Monoclinic SnSi5C3Ge3 from first principles

The starting structure is that of SiC (F-43m), with 1/6 of the Si replaced by Sn and 1/2 of the C replaced by Ge in one ordered arrangement.

The geometry is from r2SCAN (our DFT code, 500 eV cutoff) under symmetry constraints. Values from PBE (our DFT code) follow a separate relaxation.

Computing times, on virtual CPUs of a shared Intel Xeon (Granite Rapids) server
Method | k-points | One run
r2SCAN (our DFT code) | 8×5×8 | 3.4 min on 4 CPUs
r2SCAN (VASP) | 8×5×8 | not given
PBE (our DFT code) | 8×5×8 | 2.2 min on 2 CPUs
rSCAN (VASP) | 8×5×8 | not given
One run is the wall time to compute the 12-atom cell from scratch, at fixed geometry with those k-points, plus any analysis of its bands, orbitals and charges, which differs between methods.

The density of states is a broadened average over interpolated bands, and can be 20% or more from the value at the Fermi level itself. The formation energy's elemental references include diamond-cubic C.

The crystal is monoclinic (Cm). Its primitive cell in fractional coordinates:
a, b, c = 3.545, 6.198, 9.547 Å; α, β, γ = 108.96°, 100.7°, 90°
C 0.9868 0.9656 0.9736
C 0.4892 0.5094 0.9783
C 0.848 0.1726 0.696
Si 0.8824 0.9096 0.7648
Si 0.3814 0.3547 0.7629
Si 0.2061 0.555 0.4122
Si 0.0197 0.7 0.0395
Si 0.7363 0.0578 0.4727
Ge 0.3348 0.6672 0.6697
Ge 0.1613 0.8517 0.3226
Ge 0.6737 0.319 0.3475
Sn 0.5302 0.1873 0.0603

Formation energy (eV/atom): r2SCAN gives 0.320, PBE gives 0.342
Density of states within 0.4 eV of E_F (states/eV per atom): r2SCAN gives 0.09, PBE gives 0.13

The machine-learned potential SevenNet-0 has no result, as it relaxes the crystal to another structure.

In r2SCAN it is unstable against its elements.